Al2Ga2SbAs3 (Cmm2)

This crystal was modelled from InSb (F-43m) by replacing 75% of the Sb by As in an ordered pattern, then replacing In by Al, then replacing 50% of the Al by Ga in an ordered pattern.

How was it computed?
Structure relaxed by PBE in the program GPAW. Also run on that structure: the hybrid HSEsol (VASP). Relaxed separately: the machine-learned potential MACE-MPA-0+D3(BJ).

Computing times, on virtual CPUs of a shared server
Method | k-points | One run
PBE (GPAW) | 5×5×5 | 1.9 min on 2 CPUs
r2SCAN (VASP) | 5×5×5 | not given
HSEsol (VASP) | 3×3×3 | not given
MACE-MPA-0+D3(BJ) | n/a | under 1 s on 1 CPU
One run is the wall time to compute the 8-atom cell from scratch, at fixed geometry with those k-points, plus any analysis of its bands, orbitals and charges, which differs between methods.

Where are the atoms?
data_Al2Ga2SbAs3
_symmetry_space_group_name_H-M 'Cmm2'
_symmetry_Int_Tables_number 35
_cell_length_a 8.296
_cell_length_b 8.312
_cell_length_c 5.865
_cell_angle_alpha 90
_cell_angle_beta 90
_cell_angle_gamma 90
loop_
_atom_site_label
_atom_site_fract_x
_atom_site_fract_y
_atom_site_fract_z
Al1 0 0.2396 0.0086
Ga1 0.2438 0 0.492
As1 0 0 0.7498
As2 0.25 0.25 0.2476
Sb1 0 0.5 0.7538

Al has 3 As at 2.50 and 1 Sb at 2.63 Å; Ga has 3 As at 2.52 to 2.53 and 1 Sb at 2.62 Å.

What does the calculation predict?
Property | Method and value
Band gap (eV) | PBE gives 0.39, HSEsol gives 1.00
Formation energy (eV/atom) | PBE gives −0.330, MACE-MPA-0+D3(BJ) gives −0.285
Volume per atom (Å³) | PBE gives 25.27, MACE-MPA-0+D3(BJ) gives 24.13
Bulk modulus (GPa) | MACE-MPA-0+D3(BJ) gives 71
Harmonic-mean electron mass (m_e) | PBE gives 0.042
Harmonic-mean hole mass (m_e) | PBE gives 0.11

In PBE the gap is direct in this ordered cell; the valence edge is mainly As p and Sb p; the conduction edge is mainly As s and Ga s.

What is known of its stability?
At 0 K, MACE-MPA-0+D3(BJ) finds no imaginary vibration in a supercell of 64 atoms.